Relaxed structures: MgGeN2

Biaxial strain was applied to MgGeN2 in the (0001) plane. Positive strain is tensile. Indices refer to the conventional cell of the ordered crystal (P3m1). The atoms and the rest of the lattice relaxed, so that the only stress is the imposed one.

MgGeN2 (P3m1), relaxed in PBEsol (VASP):
{"group": "P3m1", "cell": {"a": 3.209, "c": 5.369}, "sites": [["Ge", "1c", "2/3", "1/3", 0.0274], ["Mg", "1a", 0, 0, 0.4888], ["N", "1a", 0, 0, 0.8888], ["N", "1c", "2/3", "1/3", 0.3549]]}

MgGeN2 (P3m1), relaxed in WC (GPAW):
{"group": "P3m1", "cell": {"a": 3.213, "c": 5.382}, "sites": [["Ge", "1c", "2/3", "1/3", 0.0268], ["Mg", "1a", 0, 0, 0.4885], ["N", "1a", 0, 0, 0.8882], ["N", "1c", "2/3", "1/3", 0.3565]]}

MgGeN2 (P3m1), relaxed in LDA (SIESTA):
{"group": "P3m1", "cell": {"a": 3.203, "c": 5.353}, "sites": [["Ge", "1c", "2/3", "1/3", 0.0272], ["Mg", "1a", 0, 0, 0.4894], ["N", "1a", 0, 0, 0.887], ["N", "1c", "2/3", "1/3", 0.3564]]}

MgGeN2 (P3m1), -0.8% biaxial strain in the (0001) plane, relaxed in PBEsol (VASP):
{"group": "P3m1", "cell": {"a": 3.183, "c": 5.39}, "sites": [["Ge", "1c", "2/3", "1/3", 0.028], ["Mg", "1a", 0, 0, 0.49], ["N", "1a", 0, 0, 0.8883], ["N", "1c", "2/3", "1/3", 0.3537]]}

MgGeN2 (P3m1), -0.8% biaxial strain in the (0001) plane, relaxed in WC (GPAW):
{"group": "P3m1", "cell": {"a": 3.188, "c": 5.403}, "sites": [["Ge", "1c", "2/3", "1/3", 0.0274], ["Mg", "1a", 0, 0, 0.4898], ["N", "1a", 0, 0, 0.8876], ["N", "1c", "2/3", "1/3", 0.3553]]}

MgGeN2 (P3m1), -0.8% biaxial strain in the (0001) plane, relaxed in LDA (SIESTA):
{"group": "P3m1", "cell": {"a": 3.177, "c": 5.373}, "sites": [["Ge", "1c", "2/3", "1/3", 0.0277], ["Mg", "1a", 0, 0, 0.4907], ["N", "1a", 0, 0, 0.8865], ["N", "1c", "2/3", "1/3", 0.3551]]}

MgGeN2 (P3m1), +0.8% biaxial strain in the (0001) plane, relaxed in PBEsol (VASP):
{"group": "P3m1", "cell": {"a": 3.235, "c": 5.348}, "sites": [["Ge", "1c", "2/3", "1/3", 0.0269], ["Mg", "1a", 0, 0, 0.4876], ["N", "1a", 0, 0, 0.8893], ["N", "1c", "2/3", "1/3", 0.3562]]}

MgGeN2 (P3m1), +0.8% biaxial strain in the (0001) plane, relaxed in WC (GPAW):
{"group": "P3m1", "cell": {"a": 3.239, "c": 5.36}, "sites": [["Ge", "1c", "2/3", "1/3", 0.0262], ["Mg", "1a", 0, 0, 0.4873], ["N", "1a", 0, 0, 0.8887], ["N", "1c", "2/3", "1/3", 0.3577]]}

MgGeN2 (P3m1), +0.8% biaxial strain in the (0001) plane, relaxed in LDA (SIESTA):
{"group": "P3m1", "cell": {"a": 3.228, "c": 5.333}, "sites": [["Ge", "1c", "2/3", "1/3", 0.0267], ["Mg", "1a", 0, 0, 0.4882], ["N", "1a", 0, 0, 0.8875], ["N", "1c", "2/3", "1/3", 0.3576]]}

MgGeN2 (P3m1), +1.6% biaxial strain in the (0001) plane, relaxed in PBEsol (VASP):
{"group": "P3m1", "cell": {"a": 3.26, "c": 5.327}, "sites": [["Ge", "1c", "2/3", "1/3", 0.0264], ["Mg", "1a", 0, 0, 0.4864], ["N", "1a", 0, 0, 0.8898], ["N", "1c", "2/3", "1/3", 0.3574]]}

MgGeN2 (P3m1), +1.6% biaxial strain in the (0001) plane, relaxed in WC (GPAW):
{"group": "P3m1", "cell": {"a": 3.265, "c": 5.338}, "sites": [["Ge", "1c", "2/3", "1/3", 0.0256], ["Mg", "1a", 0, 0, 0.4862], ["N", "1a", 0, 0, 0.8893], ["N", "1c", "2/3", "1/3", 0.3589]]}

MgGeN2 (P3m1), +1.6% biaxial strain in the (0001) plane, relaxed in LDA (SIESTA):
{"group": "P3m1", "cell": {"a": 3.254, "c": 5.313}, "sites": [["Ge", "1c", "2/3", "1/3", 0.0261], ["Mg", "1a", 0, 0, 0.487], ["N", "1a", 0, 0, 0.888], ["N", "1c", "2/3", "1/3", 0.3589]]}

MgGeN2 (P3m1), +1.6% biaxial strain in the (0001) plane, other dimensions held, relaxed in PBEsol (VASP):
{"group": "P3m1", "cell": {"a": 3.26, "c": 5.369}, "sites": [["Ge", "1c", "2/3", "1/3", 0.0273], ["Mg", "1a", 0, 0, 0.4865], ["N", "1a", 0, 0, 0.8901], ["N", "1c", "2/3", "1/3", 0.3562]]}

MgGeN2 (P3m1), +1.6% biaxial strain in the (0001) plane, other dimensions held, relaxed in WC (GPAW):
{"group": "P3m1", "cell": {"a": 3.265, "c": 5.382}, "sites": [["Ge", "1c", "2/3", "1/3", 0.0265], ["Mg", "1a", 0, 0, 0.4863], ["N", "1a", 0, 0, 0.8896], ["N", "1c", "2/3", "1/3", 0.3576]]}

MgGeN2 (P3m1), +1.6% biaxial strain in the (0001) plane, other dimensions held, relaxed in LDA (SIESTA):
{"group": "P3m1", "cell": {"a": 3.254, "c": 5.353}, "sites": [["Ge", "1c", "2/3", "1/3", 0.0269], ["Mg", "1a", 0, 0, 0.4873], ["N", "1a", 0, 0, 0.8882], ["N", "1c", "2/3", "1/3", 0.3577]]}
